Monoclinic PbGe5 from first principles

The starting structure is that of Ge (P6_3/mmc), with 1/6 of the Ge replaced by Pb in one ordered arrangement.

GPAW relaxed the cell in PBE, with GPAW's PBE PAW data sets, plane waves to 550 eV, Gaussian smearing of 0.1 eV. A copy was also relaxed with the machine-learned potential PET-OMat-S.

Computing times, on virtual CPUs of a shared server
Method | k-points | One run
PBE (GPAW) | 7×7×3 | 2.7 min on 8 CPUs
r2SCAN+D3(BJ) (GPAW) | 7×7×3 | 9.6 min on 8 CPUs
PET-OMat-S | n/a | under 1 s on 1 CPU
One run is the wall time to compute the 12-atom cell from scratch, at fixed geometry with those k-points, plus any analysis of its bands, orbitals and charges, which differs between methods.

The density of states is a broadened average over interpolated bands, and can be 20% or more from the value at the Fermi level itself.

The crystal is monoclinic (C2/m). Its primitive cell in extended XYZ format, in Å:
12
Lattice="0 -4.133 0 -7.9071 2.0665 -0.0169 2.7668 0 -9.7921" pbc="T T T"
Ge -1.532 0 -1.75
Ge -1.249 -2.067 -9.064
Ge -3.891 0 -0.745
Ge -3.608 -2.066 -8.059
Ge -5.866 0 -2.449
Ge -5.765 -2.066 -3.911
Ge -0.21 -2.067 -1.21
Ge -4.93 0 -8.599
Ge 0.624 0 -5.898
Ge 0.726 -2.066 -7.36
Pb -3.484 -2.067 -5.352
Pb -1.656 0 -4.457

Formation energy (eV/atom): PBE gives 0.147, PET-OMat-S gives 0.133
Volume per atom (Å³): PBE gives 26.68, PET-OMat-S gives 26.81
Bulk modulus (GPa): PET-OMat-S gives 46
Density of states within 0.4 eV of E_F (states/eV per atom): PBE gives 0.21
Shear modulus (GPa): PET-OMat-S gives 26

It has no band gap in PBE, and the states at the Fermi level are mainly Ge p and Ge s.

At 0 K, PET-OMat-S finds no imaginary vibration in a supercell of 24 atoms. In PBE it is unstable against its elements.